Relaxed structures from a DFT study of Pt on Si's site in GeSi (F-43m); ordered model, neutral

They can include metastable forms, forms that only their symmetry keeps from distorting, and reference structures, such as a clean host or a free molecule. Many lattices were held, and may come from another functional.

A supercell with the defect (32 Ge, 1 Pt and 31 Si atoms), relaxed in r2SCAN:
64
Lattice="0 11.1066 0 -11.1066 0 0 0 0 11.1066" pbc="T T T"
Ge -5.555 0.006 0.002
Ge -0.001 0.003 0
Ge -2.775 2.779 0.002
Ge -11.105 5.556 0.002
Ge -8.332 8.335 0.002
Pt -9.719 1.398 1.389
Si -4.165 1.393 1.389
Si -6.943 4.168 1.392
Si -1.387 4.168 1.385
Si -9.718 6.946 1.389
Si -4.165 6.947 1.389
Si -6.944 9.725 1.385
Si -1.386 9.725 1.392
Ge -8.33 0.003 2.777
Ge -2.775 0.006 2.776
Ge -5.555 2.779 2.775
Ge -0.004 2.786 2.781
Ge -8.331 5.557 2.776
Ge -2.78 5.561 2.78
Ge -11.105 8.335 2.776
Ge -5.552 8.333 2.779
Si -6.945 1.396 4.162
Si -1.387 1.39 4.164
Si -9.715 4.169 4.165
Si -4.165 4.168 4.164
Si -6.943 6.947 4.164
Si -1.387 6.946 4.164
Si -9.722 9.725 4.163
Si -4.166 9.724 4.164
Ge -11.105 0.006 5.552
Ge -5.552 0.002 5.556
Ge -8.332 2.779 5.552
Ge -2.779 2.784 5.556
Ge -5.554 5.557 5.553
Ge -0.003 5.561 5.557
Ge -8.328 8.333 5.556
Ge -2.776 8.335 5.553
Si -9.718 1.393 6.942
Si -4.165 1.393 6.942
Si -6.943 4.168 6.942
Si -1.387 4.168 6.942
Si -9.718 6.947 6.942
Si -4.165 6.946 6.942
Si -6.943 9.724 6.942
Si -1.387 9.724 6.942
Ge -8.332 0.006 8.332
Ge -2.779 0.002 8.328
Ge -11.105 2.779 8.332
Ge -5.551 2.784 8.328
Ge -8.327 5.561 8.327
Ge -2.776 5.557 8.331
Ge -5.554 8.335 8.331
Ge -0.003 8.333 8.328
Si -6.944 1.39 9.721
Si -1.386 1.396 9.722
Si -9.722 4.168 9.72
Si -4.165 4.168 9.72
Si -6.943 6.946 9.72
Si -1.387 6.947 9.72
Si -9.715 9.725 9.721
Si -4.165 9.724 9.72
Ge -8.327 2.786 11.104
Ge -5.551 5.561 11.104
Ge -2.779 8.333 11.105

A supercell with the defect (108 Ge, 1 Pt and 107 Si atoms), relaxed in r2SCAN:
216
Lattice="0 16.6599 0 -16.6599 0 0 0 0 16.6599" pbc="T T T"
Ge -5.556 0.001 0.003
Ge -2.779 2.773 0.003
Ge -5.552 5.552 -0.001
Ge -2.77 8.324 -0.001
Ge -11.108 11.108 -0.001
Ge -5.555 11.105 0.001
Ge 0 11.104 0.003
Ge -13.886 13.88 0.003
Ge -8.337 13.891 -0.001
Ge -2.798 13.862 0.007
Ge -0.012 16.646 0.136
Pt -15.177 1.479 1.294
Si -12.452 4.209 1.342
Si -9.723 1.392 1.385
Si -4.166 1.381 1.395
Si -1.346 4.118 1.377
Si -6.943 4.164 1.388
Si -15.268 6.937 1.385
Si -4.151 6.925 1.385
Si -9.693 6.967 1.381
Si -12.496 9.717 1.388
Si -6.936 9.723 1.386
Si -1.389 9.714 1.391
Si -15.278 12.494 1.395
Si -9.735 12.509 1.385
Si -4.178 12.482 1.397
Si -1.426 15.233 1.422
Si -12.542 15.313 1.378
Si -6.946 15.271 1.391
Ge -8.335 0.004 2.773
Ge -0.009 2.643 2.786
Ge -11.125 2.784 2.752
Ge -5.556 2.774 2.776
Ge -13.875 5.537 2.752
Ge -2.752 5.525 2.776
Ge -8.334 5.554 2.772
Ge -16.656 8.325 2.773
Ge -11.106 8.327 2.772
Ge -5.549 8.319 2.776
Ge -13.886 11.104 2.776
Ge -8.34 11.11 2.776
Ge -2.785 11.095 2.78
Ge -11.135 13.907 2.777
Ge -5.565 13.876 2.78
Ge -0.02 13.856 2.797
Ge -14.019 16.646 2.789
Ge -2.802 16.64 2.796
Si -12.543 1.398 4.122
Si -15.26 4.118 4.123
Si -6.946 1.386 4.166
Si -1.423 1.355 4.2
Si -9.729 4.16 4.155
Si -4.162 4.155 4.165
Si -12.499 6.931 4.155
Si -6.944 6.935 4.163
Si -1.383 6.932 4.16
Si -15.274 9.714 4.166
Si -9.724 9.716 4.163
Si -4.169 9.707 4.168
Si -12.505 12.498 4.165
Si -6.953 12.491 4.168
Si -1.403 12.472 4.18
Si -15.305 15.233 4.203
Si -9.728 15.277 4.16
Si -4.187 15.257 4.179
Ge -11.135 0 5.529
Ge -8.337 2.778 5.546
Ge 0 5.525 5.529
Ge -11.109 5.551 5.547
Ge -13.882 8.324 5.546
Ge -8.33 8.329 5.549
Ge -13.886 2.773 5.556
Ge -2.796 2.769 5.573
Ge -5.552 5.55 5.55
Ge -2.776 8.319 5.553
Ge -11.109 11.108 5.55
Ge -5.557 11.103 5.554
Ge -0.003 11.095 5.561
Ge -13.89 13.862 5.575
Ge -8.34 13.884 5.553
Ge -2.784 13.876 5.561
Ge -0.02 16.64 5.579
Ge -5.565 16.657 5.561
Si -15.278 1.381 6.942
Si -9.735 1.392 6.927
Si -12.495 4.164 6.941
Si -6.942 4.161 6.938
Si -1.388 4.155 6.938
Si -15.268 6.925 6.927
Si -9.719 6.941 6.935
Si -4.165 6.935 6.942
Si -12.499 9.718 6.938
Si -6.945 9.715 6.942
Si -1.391 9.707 6.946
Si -9.725 12.495 6.942
Si -4.171 12.489 6.948
Si -12.505 15.271 6.939
Si -6.953 15.269 6.946
Si -4.177 1.38 6.954
Si -15.28 12.482 6.955
Si -1.403 15.257 6.964
Ge -13.886 0.001 8.332
Ge -8.341 0.001 8.326
Ge -11.108 2.777 8.329
Ge -5.554 2.776 8.331
Ge 0.001 2.774 8.332
Ge -13.883 5.552 8.329
Ge -8.327 5.555 8.323
Ge -2.773 5.55 8.329
Ge -11.105 8.333 8.323
Ge -5.552 8.329 8.329
Ge 0.001 8.319 8.326
Ge -13.884 11.105 8.331
Ge -8.331 11.108 8.329
Ge -2.777 11.103 8.334
Ge -11.109 13.887 8.329
Ge -5.557 13.883 8.334
Ge -0.003 13.876 8.342
Ge -2.784 16.657 8.342
Si -12.496 1.389 9.72
Si -6.936 1.391 9.713
Si -1.389 1.386 9.723
Si -15.271 4.164 9.719
Si -9.713 4.167 9.711
Si -4.161 4.161 9.719
Si -12.493 6.947 9.711
Si -6.94 6.941 9.717
Si -1.386 6.935 9.72
Si -15.269 9.723 9.713
Si -9.719 9.72 9.717
Si -4.165 9.715 9.721
Si -12.499 12.499 9.719
Si -6.945 12.495 9.721
Si -1.391 12.491 9.729
Si -15.274 15.271 9.723
Si -9.724 15.274 9.72
Si -4.169 15.269 9.729
Ge -16.656 0.004 11.111
Ge -11.106 0.005 11.11
Ge -5.549 0.001 11.117
Ge -13.879 2.781 11.108
Ge -8.314 2.781 11.09
Ge -2.769 2.778 11.113
Ge -16.655 5.554 11.11
Ge -11.1 5.56 11.094
Ge -5.546 5.555 11.104
Ge -13.878 8.346 11.09
Ge -8.327 8.333 11.104
Ge -2.772 8.329 11.107
Ge -11.105 11.114 11.104
Ge -5.552 11.108 11.108
Ge 0 11.11 11.117
Ge -13.882 13.891 11.113
Ge -8.33 13.888 11.107
Ge -2.776 13.884 11.117
Si -15.268 1.392 12.5
Si -9.694 1.396 12.47
Si -4.151 1.392 12.512
Si -12.484 4.177 12.484
Si -6.934 4.167 12.49
Si -1.378 4.16 12.506
Si -9.715 6.945 12.491
Si -4.158 6.941 12.496
Si -15.264 6.967 12.47
Si -12.493 9.726 12.489
Si -6.94 9.72 12.496
Si -1.386 9.716 12.501
Si -15.268 12.509 12.511
Si -9.719 12.502 12.496
Si -4.165 12.495 12.501
Si -12.5 15.282 12.506
Si -6.944 15.274 12.501
Si -1.383 15.277 12.505
Ge -11.067 2.79 13.843
Ge -13.87 5.595 13.842
Ge -13.876 0.025 13.902
Ge -8.334 0.005 13.883
Ge -2.752 0 13.912
Ge -16.635 2.784 13.902
Ge -5.552 2.777 13.885
Ge -8.317 5.56 13.876
Ge -2.77 5.551 13.886
Ge -16.655 8.327 13.883
Ge -11.1 8.343 13.876
Ge -5.546 8.333 13.882
Ge -13.883 11.108 13.885
Ge -8.327 11.114 13.882
Ge -2.774 11.108 13.886
Ge -11.109 13.89 13.886
Ge -5.552 13.887 13.886
Ge 0 13.907 13.911
Si -12.454 1.436 15.231
Si -15.225 4.209 15.229
Si -6.943 1.389 15.273
Si -1.345 1.398 15.32
Si -9.707 4.177 15.26
Si -4.164 4.164 15.272
Si -6.934 6.947 15.27
Si -1.378 6.931 15.276
Si -12.483 6.953 15.26
Si -15.271 9.717 15.273
Si -9.713 9.726 15.27
Si -4.161 9.718 15.276
Si -12.495 12.496 15.272
Si -6.942 12.499 15.276
Si -1.389 12.498 15.282
Si -15.261 15.313 15.319
Si -9.73 15.282 15.277
Si -4.162 15.271 15.282
Ge -13.798 2.867 16.575
Ge -11.065 5.595 16.647
Ge -11.125 0.025 16.652
Ge -8.332 2.781 16.656
Ge -16.636 5.537 16.652
Ge -13.879 8.329 16.656
Ge -8.313 8.346 16.655

A supercell with the defect (32 Ge, 1 Pt and 31 Si atoms), relaxed in HSE06 with r2SCAN's correction to the forces for the k-mesh:
64
Lattice="0 11.0927 0 -11.0927 0 0 0 0 11.0927" pbc="T T T"
Ge -5.546 0.002 0.001
Ge -2.772 2.773 0.001
Ge -11.091 5.547 0.001
Ge -8.32 8.321 0.001
Pt -9.707 1.386 1.387
Si -4.161 1.386 1.387
Si -6.935 4.158 1.393
Si -1.386 4.158 1.382
Si -9.707 6.932 1.387
Si -4.161 6.932 1.387
Si -6.935 9.706 1.382
Si -1.386 9.706 1.393
Ge -2.772 0.002 2.771
Ge -5.546 2.773 2.771
Ge -0.006 2.781 2.779
Ge -8.32 5.547 2.771
Ge -2.775 5.549 2.775
Ge -11.091 8.321 2.771
Ge -5.543 8.318 2.775
Ge -8.312 11.087 2.779
Si -6.935 1.391 4.16
Si -1.386 1.38 4.16
Si -9.701 4.158 4.16
Si -4.16 4.158 4.159
Si -6.935 6.932 4.159
Si -1.386 6.932 4.159
Si -9.712 9.706 4.16
Si -4.161 9.706 4.159
Ge -11.091 0.002 5.545
Ge -8.32 2.773 5.545
Ge -2.775 2.777 5.548
Ge -5.546 5.547 5.545
Ge -0.002 5.549 5.548
Ge -8.316 8.318 5.548
Ge -2.772 8.321 5.545
Ge -5.543 11.09 5.548
Si -9.707 1.386 6.934
Si -4.161 1.386 6.934
Si -6.935 4.158 6.934
Si -1.386 4.158 6.933
Si -9.707 6.932 6.934
Si -4.161 6.932 6.934
Si -6.935 9.706 6.933
Si -1.386 9.706 6.934
Ge -8.32 0.002 8.319
Ge -11.091 2.773 8.319
Ge -5.543 2.777 8.317
Ge -8.316 5.549 8.317
Ge -2.772 5.547 8.319
Ge -5.546 8.321 8.319
Ge -0.002 8.318 8.317
Ge -2.775 11.09 8.317
Si -6.935 1.38 9.708
Si -1.386 1.391 9.708
Si -9.712 4.158 9.708
Si -4.161 4.158 9.708
Si -6.935 6.932 9.708
Si -1.386 6.932 9.708
Si -9.701 9.706 9.708
Si -4.16 9.706 9.708
Ge -8.312 2.781 11.085
Ge -5.543 5.549 11.089
Ge -2.775 8.318 11.089
Ge -0.006 11.087 11.085

A supercell with the defect (32 Ge, 1 Pt and 31 Si atoms), relaxed in PBEsol with r2SCAN's correction to the forces for the k-mesh:
64
Lattice="0 11.1205 0 -11.1205 0 0 0 0 11.1205" pbc="T T T"
Ge -5.571 0.003 0.009
Ge -2.77 2.774 0.001
Ge -8.454 2.797 0.114
Pt -9.785 1.293 1.444
Si -4.17 1.391 1.39
Si -6.964 4.178 1.415
Si -1.411 4.224 1.361
Si -4.178 6.936 1.386
Si -9.73 6.954 1.389
Si -6.928 9.696 1.391
Si -1.395 9.706 1.387
Ge -11.029 2.936 2.689
Ge -2.746 0.02 2.763
Ge -5.569 2.771 2.78
Ge -8.318 5.601 2.794
Ge -2.794 5.57 2.791
Ge -5.523 8.336 2.79
Ge 0.001 8.335 2.779
Ge -8.321 11.054 2.779
Si -1.298 1.432 4.078
Si -6.966 1.374 4.157
Si -9.701 4.224 4.192
Si -4.169 4.155 4.17
Si -6.924 6.972 4.189
Si -1.394 6.952 4.174
Si -9.727 9.707 4.174
Si -4.146 9.755 4.163
Ge -11.103 0.02 5.526
Ge -2.748 2.766 5.528
Ge -5.554 0.001 5.561
Ge -8.341 2.774 5.551
Ge -5.552 5.549 5.567
Ge -0.011 5.57 5.574
Ge -8.331 8.334 5.586
Ge -2.779 8.351 5.559
Si -9.73 1.391 6.95
Si -1.39 4.155 6.949
Si -4.167 6.951 6.948
Si -1.383 9.755 6.926
Si -4.174 1.397 6.954
Si -6.954 4.158 6.955
Si -9.726 6.936 6.958
Si -6.946 9.74 6.96
Ge -2.78 0.001 8.333
Ge 0 2.77 8.349
Ge -8.339 5.55 8.347
Ge -2.787 5.548 8.333
Ge -5.561 8.338 8.341
Ge -0.01 8.336 8.303
Ge -8.35 0.002 8.351
Ge -5.591 2.768 8.371
Si -1.377 1.373 9.746
Si -9.755 4.177 9.744
Si -4.175 4.158 9.734
Si -6.951 6.941 9.732
Si -1.409 6.972 9.705
Si -9.732 9.695 9.708
Si -4.18 9.74 9.726
Si -7.026 1.386 9.806
Ge -5.567 5.55 11.119
Ge -0.013 5.601 11.098
Ge -8.337 8.335 11.117
Ge -2.807 8.334 11.111
Ge 0 11.053 11.101

A supercell with the defect (32 Ge, 1 Pt and 31 Si atoms), relaxed in PBEsol with r2SCAN's correction to the forces for the k-mesh:
64
Lattice="0 11.1205 0 -11.1205 0 0 0 0 11.1205" pbc="T T T"
Ge -11.116 0.004 0.003
Ge -5.562 0.002 0.001
Ge -8.343 2.777 0.003
Ge -2.777 2.779 0.001
Ge -11.118 5.559 0.001
Ge -8.342 8.343 0.001
Pt -9.731 1.389 1.391
Si -4.171 1.389 1.391
Si -6.954 4.167 1.393
Si -1.388 4.167 1.388
Si -9.731 6.95 1.391
Si -4.171 6.95 1.391
Si -6.954 9.733 1.388
Si -1.388 9.733 1.393
Ge -8.343 0.004 2.776
Ge -2.777 0.002 2.778
Ge -11.116 2.777 2.776
Ge -5.562 2.779 2.778
Ge -8.342 5.559 2.778
Ge -2.782 5.563 2.782
Ge -11.118 8.343 2.778
Ge -5.557 8.339 2.782
Si -6.954 1.392 4.168
Si -1.388 1.387 4.168
Si -9.729 4.167 4.168
Si -4.17 4.168 4.169
Si -1.389 6.949 4.169
Si -6.953 6.95 4.169
Si -9.733 9.733 4.168
Si -4.171 9.732 4.169
Ge -11.118 0.002 5.557
Ge -8.342 2.779 5.557
Ge -2.782 2.783 5.562
Ge -5.56 5.56 5.559
Ge -0.002 5.563 5.562
Ge -8.337 8.339 5.562
Ge -2.779 8.342 5.559
Ge -5.557 11.118 5.562
Si -9.731 1.389 6.951
Si -4.171 1.389 6.951
Si -6.953 4.168 6.951
Si -1.389 4.168 6.951
Si -9.731 6.95 6.951
Si -4.171 6.95 6.951
Si -6.953 9.732 6.951
Si -1.389 9.732 6.951
Ge -8.342 0.002 8.342
Ge -11.118 2.779 8.342
Ge -5.557 2.783 8.337
Ge -8.337 5.563 8.337
Ge -2.779 5.56 8.34
Ge -5.56 8.342 8.34
Ge -0.002 8.339 8.337
Ge -2.782 11.118 8.337
Si -6.954 1.387 9.734
Si -1.388 1.392 9.734
Si -9.733 4.167 9.734
Si -4.171 4.168 9.733
Si -6.953 6.949 9.733
Si -1.389 6.95 9.733
Si -9.729 9.733 9.734
Si -4.17 9.732 9.733
Ge -5.557 5.563 11.117
Ge -2.782 8.339 11.117
